Crystal record: Ga8Te3Se3S2 (P3m1)

Ga8Te3Se3S2 was modelled from In8Te3Se3S2 (P3m1; itself made from InSe by substitution) by replacing In by Ga.

Method
PBE+D3(BJ): plane-wave DFT (GPAW), gave the structure
HSE06@PBE: hybrid DFT (GPAW), at the PBE+D3(BJ) geometry
r2SCAN+D4: meta-GGA DFT (VASP), at the PBE+D3(BJ) geometry

Computing times, on virtual CPUs of a shared server
Method | k-points | One run
PBE+D3(BJ) (GPAW) | 8×8×1 | 2.9 min on 2 CPUs
r2SCAN+D4 (VASP) | 8×8×1 | not given
HSE06@PBE (GPAW) | 4×4×1 | 71 s on 4 CPUs
One run is the wall time to compute the 16-atom cell from scratch, at fixed geometry with those k-points, plus any analysis of its bands, orbitals and charges, which differs between methods.

Spin-orbit coupling is left out of the properties listed below, though the crystal holds Te. The formation energy's elemental references include the S8 molecule.

Structure
The crystal is trigonal (P3m1). Its primitive cell in POSCAR format:
Ga8Te3Se3S2
1.0
1.9287 0 3.3407
1.9287 0 -3.3407
0 32.1302 0
S Se Ga Te
2 3 8 3
Direct
0.3333 0.6667 0.8006
0.6667 0.3333 0.562
0.6667 0.3333 0.0408
0.6667 0.3333 0.7045
0.3333 0.6667 0.9431
0.3333 0.6667 0.1528
0.6667 0.3333 0.419
0.6667 0.3333 0.3432
0.3333 0.6667 0.0766
0.3333 0.6667 0.669
0.6667 0.3333 0.9075
0.6667 0.3333 0.8309
0.3333 0.6667 0.5924
0.3333 0.6667 0.2999
0.6667 0.3333 0.1958
0.3333 0.6667 0.4619

Properties
Band gap (eV): PBE+D3(BJ) gives 0.27, HSE06@PBE gives 0.82, r2SCAN+D4 gives 0.60
Formation energy (eV/atom): PBE+D3(BJ) gives −0.471
Volume per atom (Å³): PBE+D3(BJ) gives 25.88
Harmonic-mean electron mass (m_e): r2SCAN+D4 gives 0.165
Harmonic-mean hole mass (m_e): r2SCAN+D4 gives 0.29

The PBE+D3(BJ) gap is so narrow that the bands may be crossed or inverted.